Relaxed structures: RuNi2Cu2

Films of RuNi2Cu2 were cut with (0001) or (10-11) faces. Each has the bulk's composition, and bare surfaces. Indices refer to the conventional cell of the ordered crystal (R-3m). The in-plane lattice was held at the bulk's, and all atoms relaxed.

RuNi2Cu2 (R-3m), relaxed in r2SCAN+rVV10:
{"group": "R-3m", "cell": {"a": 2.553, "c": 30.5}, "sites": [["Cu", "6c", 0, 0, 0.2999], ["Ni", "6c", 0, 0, 0.0991], ["Ru", "3b", 0, 0, 0.5]]}

The (0001) surface of RuNi2Cu2 (R-3m), 10.2 Å film, relaxed in r2SCAN:
5
Lattice="2.5618 0 0 -1.2809 2.2186 0 0 0 21.1402" pbc="T T F"
Cu 0 1.479 6.53
Ni 0 0 8.511
Ru 1.281 0.74 10.57
Ni 0 1.479 12.629
Cu 0 0 14.61

The (0001) surface of RuNi2Cu2 (R-3m), 10.2 Å film, relaxed in PBEsol:
5
Lattice="2.5515 0 0 -1.2757 2.2096 0 0 0 21.1402" pbc="T T F"
Cu 0 1.473 6.534
Ni 0 0 8.515
Ru 1.276 0.737 10.57
Ni 0 1.473 12.625
Cu 0 0 14.606

The (0001) surface of RuNi2Cu2 (R-3m), 10.2 Å film, relaxed in r2SCAN+rVV10:
5
Lattice="2.5532 0 0 -1.2766 2.2111 0 0 0 21.1402" pbc="T T F"
Cu 0 1.474 6.537
Ni 0 0 8.515
Ru 1.277 0.737 10.57
Ni 0 1.474 12.625
Cu 0 0 14.603

The (10-11) surface of RuNi2Cu2 (R-3m), 8.8 Å film, relaxed in r2SCAN:
20
Lattice="2.5618 0 0 -1.2809 10.2319 0 0 0 21.3782" pbc="T T F"
Ni 0 3.054 6.653
Cu 0 9.174 7.098
Ru 1.281 5.011 7.375
Cu 0 0.922 7.831
Ni 0 7.03 8.24
Ni 1.281 2.868 8.736
Cu 1.281 8.978 9.181
Ru 0 4.928 9.558
Cu 1.281 0.757 10.035
Ni 1.281 6.874 10.47
Ni 0 2.719 10.908
Cu 0 8.836 11.343
Ru 1.281 4.665 11.821
Cu 0 0.615 12.197
Ni 0 6.725 12.642
Ni 1.281 2.563 13.138
Cu 1.281 8.671 13.547
Ru 0 4.582 14.003
Cu 1.281 0.419 14.28
Ni 1.281 6.539 14.725

The (10-11) surface of RuNi2Cu2 (R-3m), 8.8 Å film, relaxed in PBEsol:
20
Lattice="2.5515 0 0 -1.2757 10.2087 0 0 0 21.3782" pbc="T T F"
Ni 0 3.047 6.665
Cu 0 9.148 7.11
Ru 1.276 4.998 7.389
Cu 0 0.916 7.838
Ni 0 7.012 8.248
Ni 1.276 2.859 8.742
Cu 1.276 8.958 9.189
Ru 0 4.912 9.564
Cu 1.276 0.754 10.035
Ni 1.276 6.858 10.47
Ni 0 2.713 10.909
Cu 0 8.817 11.343
Ru 1.276 4.659 11.814
Cu 0 0.613 12.19
Ni 0 6.712 12.637
Ni 1.276 2.559 13.13
Cu 1.276 8.655 13.54
Ru 0 4.573 13.989
Cu 1.276 0.423 14.268
Ni 1.276 6.524 14.714

The (10-11) surface of RuNi2Cu2 (R-3m), 8.8 Å film, relaxed in r2SCAN+rVV10:
20
Lattice="2.5532 0 0 -1.2766 10.1933 0 0 0 21.3782" pbc="T T F"
Ni 0 3.033 6.66
Cu 0 9.134 7.102
Ru 1.277 4.991 7.378
Cu 0 0.913 7.841
Ni 0 7.005 8.25
Ni 1.277 2.855 8.741
Cu 1.277 8.946 9.186
Ru 0 4.908 9.56
Cu 1.277 0.753 10.037
Ni 1.277 6.851 10.471
Ni 0 2.706 10.907
Cu 0 8.804 11.341
Ru 1.277 4.649 11.818
Cu 0 0.61 12.192
Ni 0 6.702 12.637
Ni 1.277 2.551 13.128
Cu 1.277 8.644 13.537
Ru 0 4.565 14.001
Cu 1.277 0.423 14.276
Ni 1.277 6.523 14.718
